Relaxed structures: SnSi4C5

The amount of N in SnSi4C5 was varied, by putting it in place of one C atom (site 4 of 5) in cells of 30 and 10 atoms. In each cell the atoms and the lattice relaxed.

N substituting for C (site 4 of 5) in SnSi4C5 (P3m1), 6.67% N, relaxed in PBEsol (VASP):
{"group": "P31m", "cell": {"a": 5.488, "c": 13.007}, "sites": [["C", "1a", 0, 0, 0.0304], ["C", "2b", "1/3", "2/3", 0.0322], ["C", "2b", "1/3", "2/3", 0.4595], ["C", "3c", 0, 0.3326, 0.6488], ["C", "3c", 0, 0.6654, 0.8409], ["C", "3c", 0, 0.6696, 0.272], ["N", "1a", 0, 0, 0.4608], ["Si", "1a", 0, 0, 0.6063], ["Si", "2b", "1/3", "2/3", 0.6042], ["Si", "3c", 0, 0.3313, 0.7943], ["Si", "3c", 0, 0.6624, 0.4123], ["Si", "3c", 0, 0.6658, 0.9857], ["Sn", "1a", 0, 0, 0.1974], ["Sn", "2b", "1/3", "2/3", 0.2004]]}

N substituting for C (site 4 of 5) in SnSi4C5 (P3m1), 20% N, relaxed in PBEsol (VASP):
10
Lattice="1.59 2.754 0 1.59 -2.754 0 0 0 -12.8415" pbc="T T T"
C 0 0 -12.437
Sn 0 0 -10.251
C 1.59 -0.918 -9.294
Si 1.59 -0.918 -7.491
N 0 0 -6.939
Si 0 0 -5.093
C 1.59 0.918 -4.569
Si 1.59 0.918 -2.664
C 1.59 -0.918 -2.072
Si 1.59 -0.918 -0.187
